Computed properties of Cs4Ag2CuAuTe4 (Imm2)

Cs4Ag2CuAuTe4 was built from K2AgAuTe2 (P-6m2) by replacing K by Cs, then replacing 50% of the Au by Cu in an ordered pattern.

Method
The geometry is from PBEsol (our DFT code, 420 eV cutoff) under symmetry constraints. Values from the hybrid HSE06 (our DFT code), the machine-learned potential MACE-MPA-0 and r2SCAN (our DFT code) follow a separate relaxation.

Computing times, on virtual CPUs of a shared AMD EPYC server
Method | k-points | One run
PBEsol (our DFT code) | 5×5×5 | 2.6 min on 1 CPU
r2SCAN (our DFT code) | 5×5×5 | 68 s on 2 CPUs
MS-B86bl (VASP) | 5×5×5 | not given
HSE06 (our DFT code) | 4×4×4 | 2 min on 6 CPUs
HSE12s (our DFT code) | 4×4×4 | 90 s on 6 CPUs
MACE-MPA-0 | n/a | under 1 s on 1 CPU
One run is the wall time to compute the 12-atom cell from scratch, at fixed geometry with those k-points, plus any analysis of its bands, orbitals and charges, which differs between methods. Semilocal runs correct the energies, forces and stresses of HSE06 (our DFT code) and HSE12s (our DFT code) for a coarse k-mesh, and a single run's time leaves them out.

Spin-orbit coupling is left out of the properties listed below, though the crystal holds Te. The HSE06 k-mesh is coarse, which can put its gap about 0.1 eV off.

Properties
Property | PBEsol | HSE06 | MACE-MPA-0 | r2SCAN
Band gap (eV) | 0.03 | 0.90 | n/a | 0.30
Formation energy (eV/atom) | −0.610 | −0.763 | −0.663 | −0.754
Volume per atom (Å³) | 34.95 | 37.01 | 37.83 | 36.58
Bulk modulus (GPa) | 29 | n/a | 24 | 28
Harmonic-mean electron mass (m_e) | n/a | 0.095 | n/a | 0.048
Harmonic-mean hole mass (m_e) | n/a | 0.18 | n/a | 0.09
Shear modulus (GPa) | 16 | n/a | 13 | 15

The PBEsol gap is so narrow that the bands may be crossed or inverted.

Stability
At 0 K, PBEsol finds no imaginary vibration at the zone centre.

Structure
The crystal is orthorhombic (Imm2). Its primitive cell in fractional coordinates:
a, b, c = 4.669, 8.071, 12.066 Å; α, β, γ = 109.54°, 101.16°, 90°
Cs 0.876 0.8726 0.752
Cs 0.3731 0.3762 0.7462
Cs 0.624 0.6207 0.248
Cs 0.1269 0.1301 0.2538
Ag 0.9994 0.3321 0.9988
Ag 0.5006 0.8333 0.0012
Te 0.75 0.0712 0.5
Te 0.25 0.5975 0.5
Te 0.4994 0.1657 0.9987
Te 0.0006 0.6669 0.0013
Cu 0.25 0.9199 0.5
Au 0.75 0.4137 0.5